Relaxed structures: SrMoF6

One point defect at a time was put into SrMoF6: Sr vacancy; Mo vacancy. The perfect cell has 32 atoms. Its lattice was held, and the atoms relaxed.

SrMoF6 (Fm-3m), spin-polarized, relaxed in r2SCAN+rVV10:
{"group": "Fm-3m", "cell": {"a": 8.706}, "sites": [["F", "24e", 0, 0, 0.2754], ["Mo", "4b", 0, 0, 0.5], ["Sr", "4a", 0, 0, 0]]}

A neutral Sr vacancy in SrMoF6 (Fm-3m), 32-atom cell, spin-polarized, relaxed in r2SCAN:
{"group": "Pm-3m", "cell": {"a": 8.735}, "sites": [["F", "6e", 0, 0, 0.2899], ["F", "6f", 0.2744, 0.5, 0.5], ["F", "12h", 0, 0.2228, 0.5], ["Mo", "1b", 0.5, 0.5, 0.5], ["Mo", "3d", 0, 0, 0.5], ["Sr", "3c", 0, 0.5, 0.5]]}

A neutral Sr vacancy in SrMoF6 (Fm-3m), 32-atom cell, spin-polarized, relaxed in PBEsol:
{"group": "Pm-3m", "cell": {"a": 8.695}, "sites": [["F", "6e", 0, 0, 0.2888], ["F", "6f", 0.2753, 0.5, 0.5], ["F", "12h", 0, 0.2238, 0.5], ["Mo", "1b", 0.5, 0.5, 0.5], ["Mo", "3d", 0, 0, 0.5], ["Sr", "3c", 0, 0.5, 0.5]]}

A neutral Sr vacancy in SrMoF6 (Fm-3m), 32-atom cell, spin-polarized, relaxed in r2SCAN+rVV10:
{"group": "Pm-3m", "cell": {"a": 8.706}, "sites": [["F", "6e", 0, 0, 0.2892], ["F", "6f", 0.2741, 0.5, 0.5], ["F", "12h", 0, 0.2233, 0.5], ["Mo", "1b", 0.5, 0.5, 0.5], ["Mo", "3d", 0, 0, 0.5], ["Sr", "3c", 0, 0.5, 0.5]]}

A neutral Mo vacancy in SrMoF6 (Fm-3m), 32-atom cell, spin-polarized, relaxed in r2SCAN:
{"group": "Pm-3m", "cell": {"a": 8.735}, "sites": [["F", "6e", 0, 0, 0.2766], ["F", "6f", 0.2484, 0.5, 0.5], ["F", "12h", 0, 0.2155, 0.5], ["Mo", "3d", 0, 0, 0.5], ["Sr", "1a", 0, 0, 0], ["Sr", "3c", 0, 0.5, 0.5]]}

A neutral Mo vacancy in SrMoF6 (Fm-3m), 32-atom cell, spin-polarized, relaxed in PBEsol:
{"group": "Pm-3m", "cell": {"a": 8.695}, "sites": [["F", "6e", 0, 0, 0.2765], ["F", "6f", 0.2463, 0.5, 0.5], ["F", "12h", 0, 0.2153, 0.5], ["Mo", "3d", 0, 0, 0.5], ["Sr", "1a", 0, 0, 0], ["Sr", "3c", 0, 0.5, 0.5]]}

A neutral Mo vacancy in SrMoF6 (Fm-3m), 32-atom cell, spin-polarized, relaxed in r2SCAN+rVV10:
{"group": "Pm-3m", "cell": {"a": 8.706}, "sites": [["F", "6e", 0, 0, 0.2761], ["F", "6f", 0.2493, 0.5, 0.5], ["F", "12h", 0, 0.2161, 0.5], ["Mo", "3d", 0, 0, 0.5], ["Sr", "1a", 0, 0, 0], ["Sr", "3c", 0, 0.5, 0.5]]}
